Relaxed structures: SnSi4C5

One point defect at a time was put into SnSi4C5: C vacancy (site 4 of 5); Sn-on-Si antisite (site 4 of 4). The perfect cell has 40 atoms. Its lattice was held, and the atoms relaxed.

A neutral C vacancy (site 4 of 5) in SnSi4C5 (R3m), 40-atom cell, spin-polarized, relaxed in PBEsol (GPAW):
{"group": "R3m", "cell": {"a": 6.357, "c": 39.2}, "sites": [["C", "3a", 0, 0, 0.3941], ["C", "3a", 0, 0, 0.6002], ["C", "3a", 0, 0, 0.8695], ["C", "3a", 0, 0, 0.9971], ["C", "9b", 0, 0.5, 0.5998], ["C", "9b", 0.0007, 0.5004, 0.9974], ["C", "9b", 0.0011, 0.5006, 0.3936], ["C", "9b", 0.1678, 0.3356, 0.4731], ["C", "9b", 0.1679, 0.3358, 0.2029], ["Si", "3a", 0, 0, 0.0454], ["Si", "3a", 0, 0, 0.189], ["Si", "3a", 0, 0, 0.6486], ["Si", "3a", 0, 0, 0.9177], ["Si", "9b", 0.1668, 0.3335, 0.2513], ["Si", "9b", 0.1668, 0.3336, 0.9817], ["Si", "9b", 0.167, 0.3341, 0.5205], ["Si", "9b", 0.1672, 0.3345, 0.3791], ["Sn", "3a", 0, 0, 0.4496], ["Sn", "9b", 0.1774, 0.3549, 0.7835]]}

A neutral Sn-on-Si antisite (site 4 of 4) in SnSi4C5 (R3m), 40-atom cell, relaxed in PBEsol (GPAW):
{"group": "R3m", "cell": {"a": 6.357, "c": 39.2}, "sites": [["C", "3a", 0, 0, 0.1399], ["C", "3a", 0, 0, 0.3943], ["C", "3a", 0, 0, 0.5997], ["C", "3a", 0, 0, 0.8695], ["C", "3a", 0, 0, 0.9923], ["C", "9b", 0.0021, 0.501, 0.1407], ["C", "9b", 0.0261, 0.513, 0.3962], ["C", "9b", 0.1667, 0.3334, 0.2026], ["C", "9b", 0.1668, 0.3335, 0.3309], ["C", "9b", 0.1681, 0.3362, 0.9325], ["Si", "3a", 0, 0, 0.1871], ["Si", "3a", 0, 0, 0.6482], ["Si", "3a", 0, 0, 0.9176], ["Si", "9b", 0.0004, 0.5002, 0.9172], ["Si", "9b", 0.0006, 0.5003, 0.1874], ["Si", "9b", 0.168, 0.3359, 0.3795], ["Si", "9b", 0.1681, 0.3361, 0.9806], ["Sn", "3a", 0, 0, 0.0457], ["Sn", "3a", 0, 0, 0.4501], ["Sn", "9b", 0.0033, 0.5017, 0.451]]}
